Relaxed structures: BaSrPtO3

In BaSrPtO3, every Sr atom was replaced by Mg or Ca. Each began in the structure of BaSrPtO3, and the atoms and the lattice relaxed within its symmetry.

BaSrPtO3 (C2/m), relaxed in PBEsol (our DFT code):
{"group": "C2/m", "cell": {"a": 13.462, "b": 3.967, "c": 7.502, "beta": 106.18}, "sites": [["Ba", "4i", 0.1446, 0, 0.0741], ["O", "4i", 0.0009, 0, 0.7095], ["O", "4i", 0.158, 0.5, 0.8205], ["O", "4i", 0.1597, 0.5, 0.3386], ["Pt", "4i", 0.0005, 0.5, 0.2514], ["Sr", "4i", 0.1484, 0, 0.5722]]}

BaSrPtO3 (C2/m), relaxed in vdW-DF2 (VASP):
{"group": "C2/m", "cell": {"a": 14.0, "b": 4.122, "c": 7.755, "beta": 106.05}, "sites": [["Ba", "4i", 0.1463, 0, 0.076], ["O", "4i", 0.0005, 0, 0.7073], ["O", "4i", 0.1588, 0.5, 0.821], ["O", "4i", 0.1609, 0.5, 0.3395], ["Pt", "4i", 0.0006, 0.5, 0.2518], ["Sr", "4i", 0.148, 0, 0.5717]]}

BaSrPtO3 (C2/m), relaxed in r2SCAN+rVV10 (our DFT code):
{"group": "C2/m", "cell": {"a": 13.526, "b": 3.995, "c": 7.492, "beta": 106.05}, "sites": [["Ba", "4i", 0.1442, 0, 0.074], ["O", "4i", 0.0008, 0, 0.7121], ["O", "4i", 0.1578, 0.5, 0.8183], ["O", "4i", 0.1596, 0.5, 0.3401], ["Pt", "4i", 0.0006, 0.5, 0.2547], ["Sr", "4i", 0.1483, 0, 0.572]]}

BaMgPtO3 (C2/m), relaxed in PBEsol (our DFT code):
{"group": "C2/m", "cell": {"a": 12.628, "b": 3.951, "c": 7.528, "beta": 111.98}, "sites": [["Ba", "4i", 0.1499, 0, 0.0772], ["Mg", "4i", 0.1354, 0, 0.6096], ["O", "4i", 0.0223, 0, 0.3286], ["O", "4i", 0.1346, 0.5, 0.7492], ["O", "4i", 0.1964, 0.5, 0.2959], ["Pt", "4i", 0.0309, 0.5, 0.2804]]}

BaMgPtO3 (C2/m), relaxed in r2SCAN (our DFT code):
{"group": "C2/m", "cell": {"a": 12.672, "b": 3.984, "c": 7.603, "beta": 112.27}, "sites": [["Ba", "4i", 0.1508, 0, 0.079], ["Mg", "4i", 0.1334, 0, 0.6109], ["O", "4i", 0.0245, 0, 0.3303], ["O", "4i", 0.1321, 0.5, 0.7439], ["O", "4i", 0.1989, 0.5, 0.295], ["Pt", "4i", 0.0331, 0.5, 0.2837]]}

BaMgPtO3 (C2/m), relaxed in vdW-DF2 (VASP):
{"group": "C2/m", "cell": {"a": 13.051, "b": 4.113, "c": 7.923, "beta": 113.75}, "sites": [["Ba", "4i", 0.1528, 0, 0.0817], ["Mg", "4i", 0.1305, 0, 0.6145], ["O", "4i", 0.0267, 0, 0.3366], ["O", "4i", 0.1298, 0.5, 0.744], ["O", "4i", 0.2031, 0.5, 0.2887], ["Pt", "4i", 0.0369, 0.5, 0.2859]]}

BaMgPtO3 (C2/m), relaxed in r2SCAN+rVV10 (our DFT code):
{"group": "C2/m", "cell": {"a": 12.635, "b": 3.974, "c": 7.497, "beta": 111.91}, "sites": [["Ba", "4i", 0.1502, 0, 0.0762], ["Mg", "4i", 0.1345, 0, 0.6091], ["O", "4i", 0.0233, 0, 0.3287], ["O", "4i", 0.1332, 0.5, 0.7454], ["O", "4i", 0.1984, 0.5, 0.2969], ["Pt", "4i", 0.0322, 0.5, 0.2828]]}

BaCaPtO3 (C2/m), relaxed in PBEsol (our DFT code):
{"group": "C2/m", "cell": {"a": 13.126, "b": 3.926, "c": 7.302, "beta": 105.93}, "sites": [["Ba", "4i", 0.144, 0, 0.0758], ["Ca", "4i", 0.1501, 0, 0.57], ["O", "4i", 0.0009, 0, 0.6945], ["O", "4i", 0.1586, 0.5, 0.8089], ["O", "4i", 0.1653, 0.5, 0.3519], ["Pt", "4i", 0.0023, 0.5, 0.2639]]}

BaCaPtO3 (C2/m), relaxed in r2SCAN (our DFT code):
{"group": "C2/m", "cell": {"a": 13.226, "b": 3.96, "c": 7.354, "beta": 105.83}, "sites": [["Ba", "4i", 0.144, 0, 0.0761], ["Ca", "4i", 0.1497, 0, 0.5694], ["O", "4i", 0.0005, 0, 0.696], ["O", "4i", 0.1581, 0.5, 0.8066], ["O", "4i", 0.1651, 0.5, 0.3531], ["Pt", "4i", 0.0023, 0.5, 0.2664]]}

BaCaPtO3 (C2/m), relaxed in vdW-DF2 (VASP):
{"group": "C2/m", "cell": {"a": 13.626, "b": 4.072, "c": 7.563, "beta": 105.84}, "sites": [["Ba", "4i", 0.1461, 0, 0.0786], ["Ca", "4i", 0.1495, 0, 0.5694], ["O", "4i", 0.0003, 0, 0.3083], ["O", "4i", 0.1589, 0.5, 0.8101], ["O", "4i", 0.1668, 0.5, 0.3533], ["Pt", "4i", 0.0024, 0.5, 0.2634]]}

BaCaPtO3 (C2/m), relaxed in r2SCAN+rVV10 (our DFT code):
{"group": "C2/m", "cell": {"a": 13.184, "b": 3.949, "c": 7.29, "beta": 105.76}, "sites": [["Ba", "4i", 0.1437, 0, 0.0753], ["Ca", "4i", 0.15, 0, 0.5697], ["O", "4i", 0.0008, 0, 0.6962], ["O", "4i", 0.1582, 0.5, 0.8058], ["O", "4i", 0.1653, 0.5, 0.3531], ["Pt", "4i", 0.0024, 0.5, 0.2668]]}

BaCaPtO3 (C2/m), held on the lattice of BaSrPtO3, relaxed in HSE06 (our DFT code):
{"group": "C2/m", "cell": {"a": 13.531, "b": 4.003, "c": 7.528, "beta": 106.11}, "sites": [["Ba", "4i", 0.1457, 0, 0.081], ["Ca", "4i", 0.1464, 0, 0.568], ["O", "4i", 0.0009, 0, 0.3003], ["O", "4i", 0.1562, 0.5, 0.8077], ["O", "4i", 0.1615, 0.5, 0.3499], ["Pt", "4i", 0.0014, 0.5, 0.2654]]}

BaCaPtO3 (C2/m), held on the lattice of BaSrPtO3, relaxed in PBEsol (our DFT code):
{"group": "C2/m", "cell": {"a": 13.462, "b": 3.967, "c": 7.502, "beta": 106.18}, "sites": [["Ba", "4i", 0.1452, 0, 0.0793], ["Ca", "4i", 0.1476, 0, 0.5686], ["O", "4i", 0.0001, 0, 0.3071], ["O", "4i", 0.1569, 0.5, 0.8102], ["O", "4i", 0.1626, 0.5, 0.3506], ["Pt", "4i", 0.0016, 0.5, 0.2628]]}

BaCaPtO3 (C2/m), held on the lattice of BaSrPtO3, relaxed in r2SCAN (our DFT code):
{"group": "C2/m", "cell": {"a": 13.576, "b": 4.006, "c": 7.555, "beta": 106.11}, "sites": [["Ba", "4i", 0.1453, 0, 0.0799], ["Ca", "4i", 0.1468, 0, 0.5679], ["O", "4i", 0.0005, 0, 0.3048], ["O", "4i", 0.1564, 0.5, 0.8079], ["O", "4i", 0.1625, 0.5, 0.3515], ["Pt", "4i", 0.0017, 0.5, 0.2644]]}

BaCaPtO3 (C2/m), held on the lattice of BaSrPtO3, relaxed in vdW-DF2 (VASP):
{"group": "C2/m", "cell": {"a": 14.001, "b": 4.122, "c": 7.755, "beta": 106.05}, "sites": [["Ba", "4i", 0.1476, 0, 0.0829], ["Ca", "4i", 0.1466, 0, 0.5676], ["O", "4i", 0.0011, 0, 0.31], ["O", "4i", 0.1575, 0.5, 0.8113], ["O", "4i", 0.1644, 0.5, 0.352], ["Pt", "4i", 0.0015, 0.5, 0.2623]]}

BaCaPtO3 (C2/m), held on the lattice of BaSrPtO3, relaxed in r2SCAN+rVV10 (our DFT code):
{"group": "C2/m", "cell": {"a": 13.527, "b": 3.995, "c": 7.491, "beta": 106.05}, "sites": [["Ba", "4i", 0.1448, 0, 0.0785], ["Ca", "4i", 0.1475, 0, 0.5684], ["O", "4i", 0.0001, 0, 0.3046], ["O", "4i", 0.1565, 0.5, 0.8075], ["O", "4i", 0.1629, 0.5, 0.3519], ["Pt", "4i", 0.0019, 0.5, 0.265]]}
